Ti2NbRu6Al3 (P4/mmm)

Ti2NbRu6Al3 was built from Ti2NbCo6Al3 (P4/mmm; itself made from TiCo2Al by substitution) by replacing Co by Ru.

Structure relaxed by r2SCAN in a DFT program. Relaxed separately: PBEsol and the machine-learned potential PET-OMat-S.

Computing times, on virtual CPUs of a shared AMD EPYC server
Method | k-points | One run
r2SCAN | 12×12×2 | 60 s on 1 CPU
PBEsol | 12×12×2 | 58 s on 1 CPU
r2SCAN (second run) | 12×12×2 | 44 s on 1 CPU
PET-OMat-S | n/a | under 1 s on 1 CPU
One run is the wall time to compute the 12-atom cell from scratch, at fixed geometry with those k-points, plus any analysis of its bands, orbitals and charges, which differs between methods.

The density of states is a broadened average over interpolated bands, and can be 20% or more from the value at the Fermi level itself.

data_Ti2NbRu6Al3
_symmetry_space_group_name_H-M 'P4/mmm'
_symmetry_Int_Tables_number 123
_cell_length_a 3.056
_cell_length_b 3.056
_cell_length_c 18.144
_cell_angle_alpha 90
_cell_angle_beta 90
_cell_angle_gamma 90
loop_
_atom_site_label
_atom_site_fract_x
_atom_site_fract_y
_atom_site_fract_z
Al1 0 0 0.3282
Al2 0 0 0
Ti1 0 0 0.1648
Ru1 0.5 0.5 0.2496
Ru2 0.5 0.5 0.0818
Ru3 0.5 0.5 0.4143
Nb1 0 0 0.5

At 0 K, PBEsol finds no imaginary vibration at the zone centre.

Property | r2SCAN | PBEsol | PET-OMat-S
Formation energy (eV/atom) | −0.777 | −0.681 | −0.677
Volume per atom (Å³) | 14.12 | 13.93 | 14.38
Bulk modulus (GPa) | 228 | 229 | 206
Density of states within 0.4 eV of E_F (states/eV per atom) | 0.48 | 0.53 | n/a
Shear modulus (GPa) | 107 | 104 | 101
Debye temperature from elasticity (K) | 486 | 478 | 473
Highest phonon at Γ (cm⁻¹) | n/a | 371 | 359

It has no band gap in r2SCAN. The hybrid HSE06 in a DFT program has no result, as its electronic state failed the program's own checks. The hybrid HSE03 in a DFT program has no result, as its electronic state failed the program's own checks.